Rh6PtNi (P-6m2)

This crystal was modelled from Co6PtNi (P-6m2; itself made from Co3Ni by substitution) by replacing Co by Rh.

Method
The geometry is from PBEsol (VASP, 450 eV cutoff) under symmetry constraints. Values from the machine-learned potential MACE-MPA-0 follow a separate relaxation.

Computing times, on virtual CPUs of a shared AMD EPYC server
Method | k-points | One run
PBEsol (VASP) | 8×8×9 | 2.7 min on 6 CPUs
MACE-MPA-0 | n/a | under 1 s on 1 CPU
One run is the wall time to compute the 8-atom cell from scratch, at fixed geometry with those k-points, plus any analysis of its bands, orbitals and charges, which differs between methods.

The density of states is a broadened average over interpolated bands, and can be 20% or more from the value at the Fermi level itself. The spins were started parallel, and another order may lie lower.

Structure
Hexagonal, P-6m2 (No. 187), with a = 5.350 Å, c = 4.343 Å
Rh 3j (0.1659, 0.3317, 0), 3k (0.3365, 0.1682, 1/2)
Ni 1e (2/3, 1/3, 0)
Pt 1d (1/3, 2/3, 1/2)

Stability
At 0 K, MACE-MPA-0 finds no imaginary vibration in a supercell of 64 atoms. In PBEsol it is unstable against its elements.

Properties
Property | Method and value
Formation energy (eV/atom) | PBEsol gives 0.063, MACE-MPA-0 gives 0.042
Spin moment per atom (μB) | PBEsol gives 0.33
Volume per atom (Å³) | PBEsol gives 13.46, MACE-MPA-0 gives 14.01
Bulk modulus (GPa) | MACE-MPA-0 gives 248
Density of states at E_F (states/eV per atom) | PBEsol gives 1.71

It has no band gap in PBEsol, and the states at the Fermi level are mainly Rh d.